Relaxed structures: SrIn2SnO6

One point defect at a time was put into SrIn2SnO6: In vacancy (site 2 of 2); In-on-Sn antisite. The perfect cell has 40 atoms. Its lattice was held, and the atoms relaxed.

A neutral In vacancy (site 2 of 2) in SrIn2SnO6 (R3), 40-atom cell, spin-polarized, relaxed in r2SCAN:
{"group": "R3", "cell": {"a": 11.238, "c": 14.906}, "sites": [["In", "3a", 0, 0, 0.2253], ["In", "9b", 0.161, 0.8214, 0.5506], ["In", "9b", 0.1645, 0.3343, 0.0627], ["O", "9b", 0.002, 0.8361, 0.4596], ["O", "9b", 0.0035, 0.8137, 0.7999], ["O", "9b", 0.0103, 0.335, 0.4614], ["O", "9b", 0.014, 0.2117, 0.9522], ["O", "9b", 0.0155, 0.6374, 0.6205], ["O", "9b", 0.0623, 0.1583, 0.6167], ["O", "9b", 0.1585, 0.1563, 0.1285], ["O", "9b", 0.178, 0.484, 0.9524], ["Sn", "3a", 0, 0, 0.524], ["Sn", "9b", 0.1644, 0.3419, 0.857], ["Sr", "3a", 0, 0, 0.997], ["Sr", "9b", 0.1856, 0.375, 0.3348]]}

A neutral In vacancy (site 2 of 2) in SrIn2SnO6 (R3), 40-atom cell, spin-polarized, relaxed in PBEsol:
{"group": "R3", "cell": {"a": 11.236, "c": 14.882}, "sites": [["In", "3a", 0, 0, 0.2264], ["In", "9b", 0.1609, 0.8202, 0.551], ["In", "9b", 0.1642, 0.3344, 0.0632], ["O", "9b", 0.0025, 0.8123, 0.7988], ["O", "9b", 0.0031, 0.8367, 0.4584], ["O", "9b", 0.0116, 0.3361, 0.4607], ["O", "9b", 0.0132, 0.6365, 0.6218], ["O", "9b", 0.0144, 0.2101, 0.9525], ["O", "9b", 0.063, 0.1582, 0.6164], ["O", "9b", 0.1568, 0.1553, 0.1285], ["O", "9b", 0.1756, 0.4836, 0.9523], ["Sn", "3a", 0, 0, 0.5228], ["Sn", "9b", 0.1651, 0.3413, 0.8568], ["Sr", "3a", 0, 0, 0.999], ["Sr", "9b", 0.1869, 0.3771, 0.3355]]}

A neutral In-on-Sn antisite in SrIn2SnO6 (R3), 40-atom cell, spin-polarized, relaxed in r2SCAN:
{"group": "R3", "cell": {"a": 11.238, "c": 14.906}, "sites": [["In", "3a", 0, 0, 0.2212], ["In", "3a", 0, 0, 0.5165], ["In", "3a", 0, 0, 0.7305], ["In", "9b", 0.0005, 0.5008, 0.7299], ["In", "9b", 0.1645, 0.8308, 0.5527], ["O", "9b", 0.0062, 0.3345, 0.4625], ["O", "9b", 0.0089, 0.8282, 0.4608], ["O", "9b", 0.0158, 0.2122, 0.9526], ["O", "9b", 0.0205, 0.7146, 0.9526], ["O", "9b", 0.0365, 0.1528, 0.624], ["O", "9b", 0.1625, 0.1578, 0.1284], ["O", "9b", 0.1639, 0.6685, 0.4635], ["O", "9b", 0.1838, 0.0423, 0.286], ["Sn", "9b", 0.1654, 0.3347, 0.8565], ["Sr", "3a", 0, 0, 0.9977], ["Sr", "9b", 0.1682, 0.8302, 0.3306]]}

A neutral In-on-Sn antisite in SrIn2SnO6 (R3), 40-atom cell, spin-polarized, relaxed in PBEsol:
{"group": "R3", "cell": {"a": 11.236, "c": 14.882}, "sites": [["In", "3a", 0, 0, 0.2212], ["In", "3a", 0, 0, 0.517], ["In", "3a", 0, 0, 0.73], ["In", "9b", 0.0003, 0.5019, 0.2206], ["In", "9b", 0.0007, 0.5015, 0.7305], ["O", "9b", 0.0068, 0.3345, 0.462], ["O", "9b", 0.0103, 0.8289, 0.4601], ["O", "9b", 0.0169, 0.211, 0.9526], ["O", "9b", 0.0202, 0.712, 0.9524], ["O", "9b", 0.0327, 0.1523, 0.6238], ["O", "9b", 0.1616, 0.1561, 0.1272], ["O", "9b", 0.1638, 0.67, 0.4627], ["O", "9b", 0.1841, 0.0421, 0.2861], ["Sn", "9b", 0.1656, 0.3342, 0.856], ["Sr", "3a", 0, 0, 0.9982], ["Sr", "9b", 0.1683, 0.3366, 0.3325]]}
